Relaxed structures: Ga4Te3Se

One point defect at a time was put into Ga4Te3Se: Ga vacancy (site 2 of 4); Te-on-Se antisite; Ga-on-Te antisite (site 2 of 3). The perfect cell has 32 atoms. Its lattice was held, and the atoms relaxed.

A neutral Ga vacancy (site 2 of 4) in Ga4Te3Se (P3m1), 32-atom cell, spin-polarized, relaxed in r2SCAN+D3(BJ) (VASP):
31
Lattice="3.9969 -6.9229 0 -7.9938 0 0 0 0 -16.7156" pbc="T T T"
Te -3.979 -6.915 -14.905
Te 0.01 -6.917 -14.905
Te -5.981 -3.465 -14.903
Te -1.975 -3.465 -14.888
Ga -1.984 -5.771 -13.599
Ga 2.011 -5.771 -13.613
Ga -3.983 -2.305 -13.625
Ga 0.022 -2.302 -13.613
Ga -1.985 -5.763 -11.158
Ga 2.009 -5.761 -11.169
Ga -3.987 -2.3 -11.183
Ga 0.017 -2.296 -11.171
Se -3.989 -6.915 -10.115
Se -5.976 -3.455 -10.113
Se -1.986 -3.445 -10.129
Se -3.981 0 -10.116
Te -2.223 -5.57 -6.83
Te -0.069 -2.276 -6.723
Te 1.662 -5.655 -6.311
Te -4.103 -1.804 -6.04
Ga 3.914 -6.839 -5.575
Ga -2.079 -3.412 -5.418
Ga 1.89 -3.285 -5.22
Ga 0.291 -6.752 -4.201
Ga 0.098 -0.178 -3.172
Ga -1.999 -3.555 -2.978
Ga 2.031 -3.579 -2.819
Te -1.615 -6.111 -2.35
Te 1.927 -6.118 -2.078
Te -0.008 -2.383 -1.671
Te -3.938 -2.605 -1.557

A neutral Ga vacancy (site 2 of 4) in Ga4Te3Se (P3m1), 32-atom cell, spin-polarized, relaxed in PBE+D3(BJ) (GPAW):
31
Lattice="4.0084 -6.9427 0 -8.0167 0 0 0 0 -16.4501" pbc="T T T"
Te -3.991 -6.942 -14.762
Te 0.01 -6.941 -14.761
Te -5.995 -3.482 -14.761
Te -1.986 -3.485 -14.743
Ga -3.996 -2.316 -13.452
Ga -1.99 -5.797 -13.429
Ga 2.017 -5.794 -13.443
Ga 0.022 -2.32 -13.446
Ga -1.992 -5.786 -10.963
Ga 2.013 -5.781 -10.974
Ga -4.002 -2.312 -10.985
Ga 0.012 -2.306 -10.979
Se -4.001 -6.938 -9.89
Se -5.998 -3.469 -9.887
Se -1.996 -3.462 -9.904
Se -3.993 -0.005 -9.89
Te -2.162 -5.631 -6.73
Te -0.072 -2.284 -6.686
Te 1.662 -5.675 -6.254
Te -4.114 -1.797 -5.995
Ga 3.924 -6.862 -5.5
Ga -2.081 -3.421 -5.352
Ga 1.89 -3.285 -5.157
Ga 0.285 -6.773 -4.11
Ga 0.102 -0.177 -3.074
Ga -2.005 -3.555 -2.893
Ga 2.026 -3.58 -2.733
Te -1.613 -6.121 -2.222
Te 1.928 -6.127 -1.962
Te -3.958 -2.523 -1.502
Te -0.017 -2.384 -1.547

A neutral Te-on-Se antisite in Ga4Te3Se (P3m1), 32-atom cell, relaxed in r2SCAN+D3(BJ) (VASP):
{"group": "P3m1", "cell": {"a": 7.994, "c": 16.716}, "sites": [["Ga", "1a", 0, 0, 0.672], ["Ga", "1a", 0, 0, 0.8174], ["Ga", "1c", "2/3", "1/3", 0.1806], ["Ga", "1c", "2/3", "1/3", 0.3251], ["Ga", "3d", 0.0036, 0.5018, 0.8175], ["Ga", "3d", 0.01, 0.505, 0.6728], ["Ga", "3d", 0.1662, 0.3324, 0.3244], ["Ga", "3d", 0.1665, 0.3329, 0.18], ["Se", "3d", 0.1671, 0.3342, 0.609], ["Te", "1a", 0, 0, 0.1028], ["Te", "1a", 0, 0, 0.4021], ["Te", "1c", "2/3", "1/3", 0.5993], ["Te", "1c", "2/3", "1/3", 0.8915], ["Te", "3d", 0.0011, 0.5006, 0.4011], ["Te", "3d", 0.1661, 0.3323, 0.895], ["Te", "3d", 0.5001, 0.0003, 0.1032]]}

A neutral Te-on-Se antisite in Ga4Te3Se (P3m1), 32-atom cell, relaxed in PBE+D3(BJ) (GPAW):
{"group": "P3m1", "cell": {"a": 8.017, "c": 16.45}, "sites": [["Ga", "1a", 0, 0, 0.1779], ["Ga", "1a", 0, 0, 0.326], ["Ga", "1b", "1/3", "2/3", 0.6701], ["Ga", "1b", "1/3", "2/3", 0.8191], ["Ga", "3d", 0.0005, 0.5003, 0.3259], ["Ga", "3d", 0.3377, 0.1689, 0.8199], ["Ga", "3d", 0.344, 0.172, 0.6716], ["Ga", "3d", 0.5001, 0.0001, 0.178], ["Se", "3d", 0.5006, 0.0011, 0.6047], ["Te", "1a", 0, 0, 0.5968], ["Te", "1a", 0, 0, 0.8959], ["Te", "1b", "1/3", "2/3", 0.0986], ["Te", "1b", "1/3", "2/3", 0.4058], ["Te", "3d", 0.0017, 0.5008, 0.8999], ["Te", "3d", 0.3335, 0.1667, 0.0982], ["Te", "3d", 0.334, 0.167, 0.405]]}

A neutral Ga-on-Te antisite (site 2 of 3) in Ga4Te3Se (P3m1), 32-atom cell, spin-polarized, relaxed in r2SCAN+D3(BJ) (VASP):
{"group": "P3m1", "cell": {"a": 7.994, "c": 16.716}, "sites": [["Ga", "1a", 0, 0, 0.6715], ["Ga", "1a", 0, 0, 0.8175], ["Ga", "1c", "2/3", "1/3", 0.1826], ["Ga", "1c", "2/3", "1/3", 0.3271], ["Ga", "1c", "2/3", "1/3", 0.8538], ["Ga", "3d", 0.0045, 0.5022, 0.6725], ["Ga", "3d", 0.0082, 0.5041, 0.8192], ["Ga", "3d", 0.1671, 0.3341, 0.1809], ["Ga", "3d", 0.1671, 0.3343, 0.3259], ["Se", "1c", "2/3", "1/3", 0.6113], ["Se", "3d", 0.1655, 0.3309, 0.6078], ["Te", "1a", 0, 0, 0.1046], ["Te", "1a", 0, 0, 0.4023], ["Te", "3d", 0.0007, 0.5003, 0.4034], ["Te", "3d", 0.1661, 0.3321, 0.8965], ["Te", "3d", 0.5011, 0.0023, 0.1036]]}

A neutral Ga-on-Te antisite (site 2 of 3) in Ga4Te3Se (P3m1), 32-atom cell, spin-polarized, relaxed in PBE+D3(BJ) (GPAW):
{"group": "P3m1", "cell": {"a": 8.017, "c": 16.45}, "sites": [["Ga", "1a", 0, 0, 0.6708], ["Ga", "1a", 0, 0, 0.8205], ["Ga", "1c", "2/3", "1/3", 0.1807], ["Ga", "1c", "2/3", "1/3", 0.3289], ["Ga", "1c", "2/3", "1/3", 0.8682], ["Ga", "3d", 0.0016, 0.5008, 0.6716], ["Ga", "3d", 0.0052, 0.5026, 0.8223], ["Ga", "3d", 0.1674, 0.3349, 0.326], ["Ga", "3d", 0.1675, 0.3351, 0.177], ["Se", "1c", "2/3", "1/3", 0.6057], ["Se", "3d", 0.1654, 0.3307, 0.6046], ["Te", "1a", 0, 0, 0.0989], ["Te", "1a", 0, 0, 0.4046], ["Te", "3d", 0.0017, 0.5009, 0.4067], ["Te", "3d", 0.1663, 0.3327, 0.9017], ["Te", "3d", 0.5022, 0.0044, 0.0973]]}
